Relaxed structures: Ge2O3

One point defect at a time was put into a sheet of Ge2O3: Ge vacancy (6-fold site); Ge vacancy (3-fold site). The perfect cell has 30 atoms. Its lattice was held, and the atoms relaxed.

A sheet of Ge2O3, relaxed in HSE06 (VASP):
30
Lattice="-7.2712 -4.198 0 7.2712 -4.198 0 0 0 17.1045" pbc="T T F"
Ge -2.424 -4.198 6.511
Ge 2.424 -4.198 6.511
Ge 0 0 6.511
O -0.85 -6.925 7.519
O -3.273 -5.669 7.519
O 1.574 -5.669 7.519
O -5.572 -4.198 7.519
O -0.725 -4.198 7.519
O 4.123 -4.198 7.519
O -3.273 -2.727 7.519
O 1.574 -2.727 7.519
O -0.85 -1.471 7.519
Ge 0 -5.597 8.552
Ge -4.847 -2.799 8.552
Ge 0 -2.799 8.552
Ge 4.847 -2.799 8.552
Ge -2.424 -1.399 8.552
Ge 2.424 -1.399 8.552
O 0.85 -6.925 9.585
O -1.574 -5.669 9.585
O 3.273 -5.669 9.585
O -4.123 -4.198 9.585
O 0.725 -4.198 9.585
O 5.572 -4.198 9.585
O -1.574 -2.727 9.585
O 3.273 -2.727 9.585
O 0.85 -1.471 9.585
Ge -2.424 -4.198 10.594
Ge 2.424 -4.198 10.594
Ge 0 0 10.594

A sheet of Ge2O3, relaxed in GAM (VASP):
30
Lattice="-7.4406 -4.2958 0 7.4406 -4.2958 0 0 0 17.1045" pbc="T T F"
Ge -2.48 -4.296 6.495
Ge 2.48 -4.296 6.495
Ge 0 0 6.495
O -0.879 -7.069 7.5
O -3.359 -5.819 7.5
O 1.601 -5.819 7.5
O -5.682 -4.296 7.5
O -0.722 -4.296 7.5
O 4.239 -4.296 7.5
O -3.359 -2.773 7.5
O 1.601 -2.773 7.5
O -0.879 -1.523 7.5
Ge 0 -5.728 8.552
Ge -4.96 -2.864 8.552
Ge 0 -2.864 8.552
Ge 4.96 -2.864 8.552
Ge -2.48 -1.432 8.552
Ge 2.48 -1.432 8.552
O 0.879 -7.069 9.604
O -1.601 -5.819 9.604
O 3.359 -5.819 9.604
O -4.239 -4.296 9.604
O 0.722 -4.296 9.604
O 5.682 -4.296 9.604
O -1.601 -2.773 9.604
O 3.359 -2.773 9.604
O 0.879 -1.523 9.604
Ge -2.48 -4.296 10.61
Ge 2.48 -4.296 10.61
Ge 0 0 10.61

A sheet of Ge2O3, relaxed in optB88-vdW (SIESTA):
30
Lattice="-7.4817 -4.3196 0 7.4817 -4.3196 0 0 0 17.1045" pbc="T T F"
Ge -2.494 -4.32 6.484
Ge 2.494 -4.32 6.484
Ge 0 0 6.484
O -0.891 -7.095 7.473
O -3.385 -5.864 7.473
O 1.602 -5.864 7.473
O -5.699 -4.32 7.473
O -0.711 -4.32 7.473
O 4.277 -4.32 7.473
O -3.385 -2.776 7.473
O 1.602 -2.776 7.473
O -0.891 -1.544 7.473
Ge 0 -5.759 8.552
Ge -4.988 -2.88 8.552
Ge 0 -2.88 8.552
Ge 4.988 -2.88 8.552
Ge -2.494 -1.44 8.552
Ge 2.494 -1.44 8.552
O 0.891 -7.095 9.631
O -1.602 -5.864 9.631
O 3.385 -5.864 9.631
O -4.277 -4.32 9.631
O 0.711 -4.32 9.631
O 5.699 -4.32 9.631
O -1.602 -2.776 9.631
O 3.385 -2.776 9.631
O 0.891 -1.544 9.631
Ge -2.494 -4.32 10.62
Ge 2.494 -4.32 10.62
Ge 0 0 10.62

A neutral Ge vacancy (3-fold site) in a sheet of Ge2O3, 30-atom cell, relaxed in HSE06 (VASP):
29
Lattice="-7.2712 -4.198 0 7.2712 -4.198 0 0 0 17.1045" pbc="T T F"
Ge 0 0 6.452
Ge -2.424 -4.198 6.558
O 1.578 -5.663 7.323
O 4.115 -4.198 7.323
O 1.578 -2.733 7.323
O -0.857 -6.911 7.446
O -5.557 -4.198 7.446
O -0.857 -1.485 7.446
O -3.273 -5.67 7.582
O -0.724 -4.198 7.582
O -3.273 -2.726 7.582
Ge 2.424 -4.198 7.806
Ge -2.361 -7.013 8.549
Ge -0.017 -5.66 8.549
Ge -4.893 -5.551 8.549
Ge -4.893 -2.845 8.549
Ge -0.017 -2.736 8.549
Ge -2.361 -1.383 8.549
O 3.168 -5.487 9.387
O 0.936 -4.198 9.387
O 3.168 -2.909 9.387
O 0.919 -6.804 9.523
O 5.433 -4.198 9.523
O 0.919 -1.592 9.523
O -1.576 -5.667 9.599
O -4.12 -4.198 9.599
O -1.576 -2.729 9.599
Ge -2.424 -4.198 10.597
Ge 2.424 -4.198 10.691

A neutral Ge vacancy (3-fold site) in a sheet of Ge2O3, 30-atom cell, relaxed in PBEsol (GPAW):
29
Lattice="-7.3332 -4.2338 0 7.3332 -4.2338 0 0 0 17.1045" pbc="T T F"
Ge 0 0 6.437
Ge -2.444 -4.234 6.568
O 1.589 -5.715 7.321
O 4.155 -4.234 7.321
O 1.589 -2.752 7.321
O -0.871 -6.96 7.403
O -5.592 -4.234 7.403
O -0.871 -1.508 7.403
O -3.309 -5.731 7.566
O -0.716 -4.234 7.566
O -3.309 -2.737 7.566
Ge 2.444 -4.234 7.898
Ge -2.378 -7.083 8.537
Ge -0.01 -5.716 8.537
Ge -4.945 -5.601 8.537
Ge -4.945 -2.867 8.537
Ge -0.01 -2.751 8.537
Ge -2.378 -1.385 8.537
O 3.19 -5.526 9.406
O 0.953 -4.234 9.406
O 3.19 -2.942 9.406
O 0.914 -6.884 9.548
O 5.504 -4.234 9.548
O 0.914 -1.584 9.548
O -1.582 -5.727 9.606
O -4.168 -4.234 9.606
O -1.582 -2.741 9.606
Ge -2.444 -4.234 10.572
Ge 2.444 -4.234 10.729

A neutral Ge vacancy (3-fold site) in a sheet of Ge2O3, 30-atom cell, relaxed in r2SCAN (VASP):
29
Lattice="-7.2851 -4.2061 0 7.2851 -4.2061 0 0 0 17.1045" pbc="T T F"
Ge 0 0 6.446
Ge -2.428 -4.206 6.555
O 1.578 -5.679 7.317
O 4.129 -4.206 7.317
O 1.578 -2.733 7.317
O -0.858 -6.925 7.436
O -5.568 -4.206 7.436
O -0.858 -1.487 7.436
O -3.279 -5.68 7.576
O -0.727 -4.206 7.576
O -3.279 -2.732 7.576
Ge 2.428 -4.206 7.815
Ge -2.364 -7.028 8.548
Ge -0.017 -5.673 8.548
Ge -4.905 -5.561 8.548
Ge -4.905 -2.851 8.548
Ge -0.017 -2.739 8.548
Ge -2.364 -1.384 8.548
O 3.174 -5.497 9.391
O 0.938 -4.206 9.391
O 3.174 -2.915 9.391
O 0.915 -6.827 9.534
O 5.455 -4.206 9.534
O 0.915 -1.585 9.534
O -1.579 -5.678 9.605
O -4.128 -4.206 9.605
O -1.579 -2.734 9.605
Ge -2.428 -4.206 10.596
Ge 2.428 -4.206 10.697

A neutral Ge vacancy (3-fold site) in a sheet of Ge2O3, 30-atom cell, relaxed in GAM (VASP):
29
Lattice="-7.4406 -4.2958 0 7.4406 -4.2958 0 0 0 17.1045" pbc="T T F"
Ge -2.48 -4.296 6.541
Ge 0 0 6.538
O 1.623 -5.78 7.208
Ge 2.48 -4.296 7.168
O 4.194 -4.296 7.208
O 1.623 -2.812 7.208
O -0.9 -7.033 7.485
O -5.641 -4.296 7.485
O -0.9 -1.559 7.485
O -3.35 -5.803 7.567
O -0.74 -4.296 7.567
O -3.35 -2.789 7.567
Ge -2.442 -7.139 8.613
Ge -0.037 -5.751 8.613
Ge -4.962 -5.684 8.613
Ge -4.962 -2.908 8.613
Ge -0.037 -2.841 8.613
Ge -2.442 -1.452 8.613
O 0.959 -6.931 9.495
O 3.311 -5.734 9.485
O 0.819 -4.296 9.485
O 5.523 -4.296 9.495
O 3.311 -2.857 9.485
O 0.959 -1.661 9.495
O -1.605 -5.812 9.673
O -4.231 -4.296 9.673
O -1.605 -2.779 9.673
Ge 2.48 -4.296 10.628
Ge -2.48 -4.296 10.69

A neutral Ge vacancy (3-fold site) in a sheet of Ge2O3, 30-atom cell, relaxed in optB88-vdW (SIESTA):
29
Lattice="-7.4817 -4.3196 0 7.4817 -4.3196 0 0 0 17.1045" pbc="T T F"
Ge 0 0 6.42
Ge -2.494 -4.32 6.544
O 1.624 -5.826 7.283
O 4.233 -4.32 7.283
O 1.624 -2.813 7.283
O -0.908 -7.067 7.376
O -5.666 -4.32 7.376
O -0.908 -1.572 7.376
O -3.383 -5.86 7.559
O -0.716 -4.32 7.559
O -3.383 -2.779 7.559
Ge 2.494 -4.32 7.826
Ge -2.43 -7.226 8.547
Ge -0.009 -5.828 8.547
Ge -5.043 -5.717 8.547
Ge -5.043 -2.922 8.547
Ge -0.009 -2.811 8.547
Ge -2.43 -1.413 8.547
O 3.258 -5.643 9.428
O 0.965 -4.32 9.428
O 3.258 -2.996 9.428
O 0.93 -7.028 9.546
O 5.621 -4.32 9.546
O 0.93 -1.612 9.546
O -1.6 -5.868 9.648
O -4.282 -4.32 9.648
O -1.6 -2.771 9.648
Ge -2.494 -4.32 10.609
Ge 2.494 -4.32 10.773
